Lu4Se5S (Pm)

This crystal was derived from Sc2Se3 (P21/m) by replacing 16.7% of the Se by S in an ordered pattern, then replacing Sc by Lu.

The geometry is from HSE06 (our DFT code, 420 eV cutoff) under symmetry constraints. Single-point runs followed with TPSS (VASP). Values from r2SCAN (our DFT code) and the machine-learned potential PET-MAD-S 1.6 follow a separate relaxation.

Computing times, on virtual CPUs of a shared AMD EPYC server
Method | k-points | One run
HSE06 (our DFT code) | 3×4×2 | 87 s on 2 CPUs
r2SCAN (our DFT code) | 4×7×3 | 1.8 min on 1 CPU
TPSS (VASP) | 4×7×3 | not given
LMBJ (VASP) | 4×7×3 | not given
DD-RSH-CAM (our DFT code) | 2×4×2 | 79 s on 2 CPUs
PET-MAD-S 1.6 | n/a | under 1 s on 1 CPU
One run is the wall time to compute the 10-atom cell from scratch, at fixed geometry with those k-points, plus any analysis of its bands, orbitals and charges, which differs between methods. One run of DD-RSH-CAM (our DFT code) leaves out the run for its permittivity. Semilocal runs correct the energies, forces and stresses of HSE06 (our DFT code) for a coarse k-mesh, and a single run's time leaves them out.

The formation energy's elemental references include the S8 molecule. The HSE06 k-mesh is coarse, which can put its gap about 0.05 eV off.

The crystal is monoclinic (Pm). Its primitive cell in POSCAR format:
Lu4Se5S
1.0
6.9588 0 0.0185
0 4.0288 0
-2.1704 0 9.7947
Lu S Se
4 1 5
Direct
0.1564 0.75 0.1467
0.8632 0.25 0.8546
0.2645 0.75 0.5255
0.7186 0.25 0.4669
0.5033 0.75 0.3448
0.4859 0.25 0.667
0.7714 0.75 0.0087
0.2481 0.25 0.9929
0.9385 0.75 0.6477
0.0502 0.25 0.3453

Property | Method and value
Band gap (eV) | HSE06 gives 2.40, r2SCAN gives 1.89, TPSS gives 1.65
Formation energy (eV/atom) | HSE06 gives −2.054, r2SCAN gives −2.094, PET-MAD-S 1.6 gives −2.101
Volume per atom (Å³) | HSE06 gives 27.48, r2SCAN gives 27.03, PET-MAD-S 1.6 gives 26.84
Bulk modulus (GPa) | PET-MAD-S 1.6 gives 43
Harmonic-mean electron mass (m_e) | r2SCAN gives 0.628, TPSS gives 0.617
Harmonic-mean hole mass (m_e) | r2SCAN gives 0.74, TPSS gives 0.72
Shear modulus (GPa) | PET-MAD-S 1.6 gives 26

In HSE06 the gap is direct. LMBJ in the program VASP disagrees on the harmonic-mean hole mass, giving 1.12 m_e.

At 0 K, HSE06 finds no imaginary vibration at the zone centre.